NaPt2S3 (R-3m)

NaPt2S3 was derived from KPt2S3 (R-3m) by replacing K by Na.

VASP relaxed the cell in PBEsol, with PBE PAW potentials (Na_pv, S, Pt), a 520 eV cutoff, Gaussian smearing of 0.02 eV. That geometry also served for G0W0@PBEsol (VASP) and r2SCAN (GPAW). A copy was also relaxed with the machine-learned potential PET-OMAD-S.

Computing times, on virtual CPUs of a shared server
Method | k-points | One run
PBEsol (VASP) | 5×5×5 | not given
r2SCAN (GPAW) | 5×5×5 | 9.5 min on 8 CPUs
HSE06@PBE (GPAW) | 3×3×3 | 3.2 min on 4 CPUs
G0W0@PBEsol (VASP) | 2×2×2 | not given
PET-OMAD-S | n/a | under 1 s on 1 CPU
One run is the wall time to compute the 12-atom cell from scratch, at fixed geometry with those k-points, plus any analysis of its bands, orbitals and charges, which differs between methods.

The G0W0@PBEsol gap is rough, as its k-mesh is coarse. Spin-orbit coupling is left out of the properties listed below, though the crystal holds Pt. The formation energy's elemental references include the S8 molecule.

The crystal is trigonal (R-3m). Its primitive cell in POSCAR format:
NaPt2S3
1.0
3.5263 2.0359 5.6593
-3.5263 2.0359 5.6593
0 -4.0719 5.6593
S Na Pt
6 2 4
Direct
0.7387 0.2277 0.7387
0.7387 0.7387 0.2277
0.2277 0.7387 0.7387
0.7723 0.2613 0.2613
0.2613 0.7723 0.2613
0.2613 0.2613 0.7723
0.6967 0.6967 0.6967
0.3033 0.3033 0.3033
0.5 0.5 0.5
0 0 0.5
0.5 0 0
0 0.5 0

Property | Method and value
Band gap (eV) | PBEsol gives 1.01, G0W0@PBEsol gives 1.72, r2SCAN gives 1.24
Formation energy (eV/atom) | PBEsol gives −0.641, PET-OMAD-S gives −0.645
Volume per atom (Å³) | PBEsol gives 20.32, PET-OMAD-S gives 20.20
Bulk modulus (GPa) | PBEsol gives 40, PET-OMAD-S gives 36
Harmonic-mean electron mass (m_e) | PBEsol gives 0.405
Harmonic-mean hole mass (m_e) | PBEsol gives 1.23

In PBEsol the gap is direct; the valence edge is mainly Pt d and S p; the conduction edge is mainly Pt d and S p.

At 0 K, PBEsol finds no imaginary vibration at the zone centre.